Ti4CrPt3 (P4/mmm)

Ti4CrPt3 was built from Ti4CrNi3 (P4/mmm) by replacing Ni by Pt.

PBEsol: plane-wave DFT (GPAW), gave the structure
PET-OMat-S: machine-learned potential, relaxed for itself

Computing times, on virtual CPUs of a shared Intel Xeon server
Method | k-points | One run
PBEsol (GPAW) | 13×13×3 | 1.8 min on 8 CPUs
r2SCAN (VASP) | 13×13×3 | not given
MVS (VASP) | 13×13×3 | not given
PET-OMat-S | n/a | under 1 s on 1 CPU
One run is the wall time to compute the 8-atom cell from scratch, at fixed geometry with those k-points, plus any analysis of its bands, orbitals and charges, which differs between methods.

The properties listed below are for a state with no moment on Cr. The density of states is a broadened average over interpolated bands, and can be 20% or more from the value at the Fermi level itself.

Method | Formation energy (eV/atom) | Volume per atom (Å³) | Bulk modulus (GPa) | Density of states at E_F (states/eV per atom)
PBEsol | n/a | 14.67 | n/a | 1.04
PET-OMat-S | −0.685 | 15.22 | 175 | n/a

It has no band gap in PBEsol.

At 0 K, PET-OMat-S finds no imaginary vibration in a supercell of 32 atoms.

{"space_group": "P4/mmm (No. 123)", "abc_angstrom": [2.884, 2.884, 14.116], "angles": [90, 90, 90], "sites": [["Ti", "2g", 0, 0, 0.1056], ["Ti", "2g", 0, 0, 0.3673], ["Cr", "1c", 0.5, 0.5, 0], ["Pt", "1d", 0.5, 0.5, 0.5], ["Pt", "2h", 0.5, 0.5, 0.2347]]}